Relaxed structures: In4AlAs2Sb3

In In4AlAs2Sb3, every Sb atom was replaced by P or Bi. Each began in the structure of In4AlAs2Sb3, and the atoms and the lattice relaxed within its symmetry.

In4AlAs2Sb3 (Imm2), relaxed in LDA (CP2K):
{"group": "Imm2", "cell": {"a": 4.394, "b": 4.41, "c": 31.007}, "sites": [["Al", "2b", 0, 0.5, 0.8082], ["As", "2a", 0, 0, 0.3484], ["As", "2a", 0, 0, 0.9434], ["In", "2b", 0, 0.5, 0.2066], ["In", "2b", 0, 0.5, 0.396], ["In", "2b", 0, 0.5, 0.5985], ["In", "2b", 0, 0.5, 0.9905], ["Sb", "2a", 0, 0, 0.1527], ["Sb", "2a", 0, 0, 0.5447], ["Sb", "2a", 0, 0, 0.761]]}

In4AlAs2P3 (Imm2), relaxed in PBEsol (our DFT code):
{"group": "Imm2", "cell": {"a": 4.157, "b": 4.168, "c": 29.264}, "sites": [["Al", "2b", 0, 0.5, 0.2041], ["As", "2a", 0, 0, 0.1587], ["As", "2a", 0, 0, 0.551], ["In", "2b", 0, 0.5, 0.397], ["In", "2b", 0, 0.5, 0.6045], ["In", "2b", 0, 0.5, 0.7969], ["In", "2b", 0, 0.5, 0.9973], ["P", "2a", 0, 0, 0.347], ["P", "2a", 0, 0, 0.7463], ["P", "2a", 0, 0, 0.9472]]}

In4AlAs2P3 (Imm2), relaxed in SOGGA (VASP):
{"group": "Imm2", "cell": {"a": 4.146, "b": 4.157, "c": 29.155}, "sites": [["Al", "2b", 0, 0.5, 0.2043], ["As", "2a", 0, 0, 0.1587], ["As", "2a", 0, 0, 0.5509], ["In", "2b", 0, 0.5, 0.397], ["In", "2b", 0, 0.5, 0.6045], ["In", "2b", 0, 0.5, 0.7969], ["In", "2b", 0, 0.5, 0.9972], ["P", "2a", 0, 0, 0.347], ["P", "2a", 0, 0, 0.7464], ["P", "2a", 0, 0, 0.9471]]}

In4AlAs2P3 (Imm2), relaxed in LDA (CP2K):
{"group": "Imm2", "cell": {"a": 4.13, "b": 4.14, "c": 29.074}, "sites": [["Al", "2a", 0, 0, 0.2041], ["As", "2b", 0, 0.5, 0.1587], ["As", "2b", 0, 0.5, 0.551], ["In", "2a", 0, 0, 0.397], ["In", "2a", 0, 0, 0.6045], ["In", "2a", 0, 0, 0.7969], ["In", "2a", 0, 0, 0.9973], ["P", "2b", 0, 0.5, 0.347], ["P", "2b", 0, 0.5, 0.7462], ["P", "2b", 0, 0.5, 0.9472]]}

In4AlAs2Bi3 (Imm2), relaxed in PBEsol (our DFT code):
{"group": "Imm2", "cell": {"a": 4.485, "b": 4.533, "c": 31.982}, "sites": [["Al", "2b", 0, 0.5, 0.812], ["As", "2a", 0, 0, 0.3505], ["As", "2a", 0, 0, 0.9414], ["Bi", "2a", 0, 0, 0.153], ["Bi", "2a", 0, 0, 0.5423], ["Bi", "2a", 0, 0, 0.7638], ["In", "2b", 0, 0.5, 0.2079], ["In", "2b", 0, 0.5, 0.3958], ["In", "2b", 0, 0.5, 0.5969], ["In", "2b", 0, 0.5, 0.9863]]}

In4AlAs2Bi3 (Imm2), relaxed in SOGGA (VASP):
{"group": "Imm2", "cell": {"a": 4.473, "b": 4.518, "c": 31.827}, "sites": [["Al", "2a", 0, 0, 0.8121], ["As", "2b", 0, 0.5, 0.3506], ["As", "2b", 0, 0.5, 0.9414], ["Bi", "2b", 0, 0.5, 0.153], ["Bi", "2b", 0, 0.5, 0.5422], ["Bi", "2b", 0, 0.5, 0.7639], ["In", "2a", 0, 0, 0.208], ["In", "2a", 0, 0, 0.3958], ["In", "2a", 0, 0, 0.5969], ["In", "2a", 0, 0, 0.9862]]}

In4AlAs2Bi3 (Imm2), relaxed in LDA (CP2K):
{"group": "Imm2", "cell": {"a": 4.451, "b": 4.486, "c": 31.622}, "sites": [["Al", "2b", 0, 0.5, 0.8113], ["As", "2a", 0, 0, 0.3501], ["As", "2a", 0, 0, 0.9418], ["Bi", "2a", 0, 0, 0.1529], ["Bi", "2a", 0, 0, 0.5427], ["Bi", "2a", 0, 0, 0.7632], ["In", "2b", 0, 0.5, 0.2077], ["In", "2b", 0, 0.5, 0.3959], ["In", "2b", 0, 0.5, 0.5973], ["In", "2b", 0, 0.5, 0.9871]]}

In4AlAs2Bi3 (Imm2), held on the lattice of In4AlAs2Sb3, relaxed in r2SCAN (our DFT code):
{"group": "Imm2", "cell": {"a": 4.452, "b": 4.47, "c": 31.319}, "sites": [["Al", "2a", 0, 0, 0.8122], ["As", "2b", 0, 0.5, 0.3501], ["As", "2b", 0, 0.5, 0.9412], ["Bi", "2b", 0, 0.5, 0.1529], ["Bi", "2b", 0, 0.5, 0.5421], ["Bi", "2b", 0, 0.5, 0.764], ["In", "2a", 0, 0, 0.2082], ["In", "2a", 0, 0, 0.3958], ["In", "2a", 0, 0, 0.5972], ["In", "2a", 0, 0, 0.9863]]}

In4AlAs2Bi3 (Imm2), held on the lattice of In4AlAs2Sb3, relaxed in PBEsol (our DFT code):
{"group": "Imm2", "cell": {"a": 4.438, "b": 4.459, "c": 31.101}, "sites": [["Al", "2a", 0, 0, 0.8124], ["As", "2b", 0, 0.5, 0.3502], ["As", "2b", 0, 0.5, 0.9411], ["Bi", "2b", 0, 0.5, 0.153], ["Bi", "2b", 0, 0.5, 0.542], ["Bi", "2b", 0, 0.5, 0.7641], ["In", "2a", 0, 0, 0.2083], ["In", "2a", 0, 0, 0.3957], ["In", "2a", 0, 0, 0.5971], ["In", "2a", 0, 0, 0.9861]]}

In4AlAs2Bi3 (Imm2), held on the lattice of In4AlAs2Sb3, relaxed in SOGGA (VASP):
{"group": "Imm2", "cell": {"a": 4.427, "b": 4.448, "c": 30.974}, "sites": [["Al", "2b", 0, 0.5, 0.8125], ["As", "2a", 0, 0, 0.3502], ["As", "2a", 0, 0, 0.941], ["Bi", "2a", 0, 0, 0.153], ["Bi", "2a", 0, 0, 0.542], ["Bi", "2a", 0, 0, 0.7642], ["In", "2b", 0, 0.5, 0.2084], ["In", "2b", 0, 0.5, 0.3956], ["In", "2b", 0, 0.5, 0.5971], ["In", "2b", 0, 0.5, 0.986]]}

In4AlAs2Bi3 (Imm2), held on the lattice of In4AlAs2Sb3, relaxed in LDA (CP2K):
{"group": "Imm2", "cell": {"a": 4.405, "b": 4.423, "c": 30.859}, "sites": [["Al", "2b", 0, 0.5, 0.8117], ["As", "2a", 0, 0, 0.3498], ["As", "2a", 0, 0, 0.9415], ["Bi", "2a", 0, 0, 0.1529], ["Bi", "2a", 0, 0, 0.5425], ["Bi", "2a", 0, 0, 0.7636], ["In", "2b", 0, 0.5, 0.2081], ["In", "2b", 0, 0.5, 0.3958], ["In", "2b", 0, 0.5, 0.5974], ["In", "2b", 0, 0.5, 0.9869]]}
